Relaxed structures: Zr4PtAg

In Zr4PtAg, a fraction x of the Ag atoms was replaced by Au. Every composition used one cell of 12 atoms with 2 of these sites, and the atoms and the lattice relaxed.

Zr4PtAg (P4/mmm), relaxed in SOGGA (VASP):
{"group": "P4/mmm", "cell": {"a": 3.299, "c": 10.978}, "sites": [["Ag", "1d", 0.5, 0.5, 0.5], ["Pt", "1a", 0, 0, 0], ["Zr", "2g", 0, 0, 0.3324], ["Zr", "2h", 0.5, 0.5, 0.1492]]}

Zr8Pt2AgAu (I4/mmm), relaxed in PBEsol (our DFT code):
{"group": "I4/mmm", "cell": {"a": 4.686, "c": 21.862}, "sites": [["Ag", "2a", 0, 0, 0], ["Au", "2b", 0, 0, 0.5], ["Pt", "4d", 0, 0.5, 0.25], ["Zr", "4e", 0, 0, 0.1749], ["Zr", "4e", 0, 0, 0.3246], ["Zr", "8g", 0, 0.5, 0.0831]]}

Zr8Pt2AgAu (I4/mmm), relaxed in SOGGA (VASP):
{"group": "I4/mmm", "cell": {"a": 4.676, "c": 21.791}, "sites": [["Ag", "2a", 0, 0, 0], ["Au", "2b", 0, 0, 0.5], ["Pt", "4d", 0, 0.5, 0.25], ["Zr", "4e", 0, 0, 0.1749], ["Zr", "4e", 0, 0, 0.3246], ["Zr", "8g", 0, 0.5, 0.083]]}

Zr8Pt2AgAu (I4/mmm), relaxed in HSE06 (our DFT code):
{"group": "I4/mmm", "cell": {"a": 4.7, "c": 22.345}, "sites": [["Ag", "2a", 0, 0, 0], ["Au", "2b", 0, 0, 0.5], ["Pt", "4d", 0, 0.5, 0.25], ["Zr", "4e", 0, 0, 0.1749], ["Zr", "4e", 0, 0, 0.3245], ["Zr", "8g", 0, 0.5, 0.0842]]}

Zr4PtAu (P4/mmm), relaxed in r2SCAN (our DFT code):
{"group": "P4/mmm", "cell": {"a": 3.345, "c": 11.033}, "sites": [["Au", "1d", 0.5, 0.5, 0.5], ["Pt", "1a", 0, 0, 0], ["Zr", "2g", 0, 0, 0.3349], ["Zr", "2h", 0.5, 0.5, 0.1501]]}

Zr4PtAu (P4/mmm), relaxed in PBEsol (our DFT code):
{"group": "P4/mmm", "cell": {"a": 3.324, "c": 10.847}, "sites": [["Au", "1d", 0.5, 0.5, 0.5], ["Pt", "1a", 0, 0, 0], ["Zr", "2g", 0, 0, 0.3352], ["Zr", "2h", 0.5, 0.5, 0.1502]]}

Zr4PtAu (P4/mmm), relaxed in SOGGA (VASP):
{"group": "P4/mmm", "cell": {"a": 3.316, "c": 10.812}, "sites": [["Au", "1d", 0.5, 0.5, 0.5], ["Pt", "1a", 0, 0, 0], ["Zr", "2g", 0, 0, 0.3356], ["Zr", "2h", 0.5, 0.5, 0.1502]]}
